Relaxed structures: YSc6InN8

One point defect at a time was put into YSc6InN8: N vacancy (next to 1 In, 4 Sc and 1 Y); N vacancy (next to 2 In and 4 Sc); Sc vacancy (site 2 of 2). The perfect cell has 32 atoms. Its lattice was held, and the atoms relaxed.

YSc6InN8 (Cmmm), relaxed in PBE (VASP):
{"group": "Cmmm", "cell": {"a": 9.168, "b": 13.018, "c": 3.256}, "sites": [["In", "2b", 0, 0.5, 0], ["N", "4e", 0.25, 0.25, 0], ["N", "4g", 0.2481, 0.5, 0], ["N", "4j", 0, 0.1313, 0.5], ["N", "4j", 0, 0.3678, 0.5], ["Sc", "4i", 0, 0.2503, 0], ["Sc", "8q", 0.2463, 0.3727, 0.5], ["Y", "2a", 0, 0, 0]]}

A neutral N vacancy (next to 1 In, 4 Sc and 1 Y) in YSc6InN8 (Cmmm), 32-atom cell, relaxed in PBE (VASP):
{"group": "Amm2", "cell": {"a": 6.513, "b": 13.018, "c": 9.168}, "sites": [["In", "2a", 0, 0, 0.5246], ["In", "2b", 0.5, 0, 0.5006], ["N", "2a", 0, 0, 0.2526], ["N", "2b", 0.5, 0, 0.2523], ["N", "2b", 0.5, 0, 0.7454], ["N", "4d", 0, 0.2493, 0.7488], ["N", "4e", 0.5, 0.2492, 0.2484], ["N", "8f", 0.2486, 0.1302, 0.9951], ["N", "8f", 0.2514, 0.1328, 0.5001], ["Sc", "4d", 0, 0.2486, 0.9985], ["Sc", "4e", 0.5, 0.2488, 0.9991], ["Sc", "8f", 0.2486, 0.1243, 0.2566], ["Sc", "8f", 0.26, 0.1352, 0.7445], ["Y", "2a", 0, 0, 0.0053], ["Y", "2b", 0.5, 0, 0.9964]]}

A neutral N vacancy (next to 2 In and 4 Sc) in YSc6InN8 (Cmmm), 32-atom cell, relaxed in PBE (VASP):
{"group": "Amm2", "cell": {"a": 6.513, "b": 9.168, "c": 13.018}, "sites": [["In", "4c", 0.2395, 0, 0.5043], ["N", "2a", 0, 0, 0.1299], ["N", "2a", 0, 0, 0.3651], ["N", "2a", 0, 0, 0.8639], ["N", "2b", 0.5, 0, 0.131], ["N", "2b", 0.5, 0, 0.3715], ["N", "2b", 0.5, 0, 0.6336], ["N", "2b", 0.5, 0, 0.8675], ["N", "8f", 0.2473, 0.2485, 0.5003], ["N", "8f", 0.2491, 0.2489, 0.7484], ["Sc", "4c", 0.2511, 0, 0.2511], ["Sc", "4c", 0.2617, 0, 0.7536], ["Sc", "4d", 0, 0.2406, 0.1241], ["Sc", "4d", 0, 0.248, 0.3691], ["Sc", "4e", 0.5, 0.2412, 0.3754], ["Sc", "4e", 0.5, 0.2477, 0.6289], ["Y", "4c", 0.2521, 0, 0.9988]]}

A neutral Sc vacancy (site 2 of 2) in YSc6InN8 (Cmmm), 32-atom cell, spin-polarized, relaxed in PBE (VASP):
{"group": "Amm2", "cell": {"a": 6.513, "b": 9.168, "c": 13.018}, "sites": [["In", "2a", 0, 0, 0.5041], ["In", "2b", 0.5, 0, 0.495], ["N", "4c", 0.2491, 0, 0.1325], ["N", "4c", 0.2515, 0, 0.368], ["N", "4c", 0.2657, 0, 0.624], ["N", "4c", 0.2664, 0, 0.8752], ["N", "4d", 0, 0.2368, 0.2498], ["N", "4d", 0, 0.2485, 0.4997], ["N", "4e", 0.5, 0.2481, 0.7504], ["N", "4e", 0.5, 0.2491, 0.4998], ["Sc", "2a", 0, 0, 0.2503], ["Sc", "2b", 0.5, 0, 0.2512], ["Sc", "2b", 0.5, 0, 0.7516], ["Sc", "8f", 0.2451, 0.2396, 0.6291], ["Sc", "8f", 0.2477, 0.2479, 0.8706], ["Y", "2a", 0, 0, 0.995], ["Y", "2b", 0.5, 0, 0.0054]]}
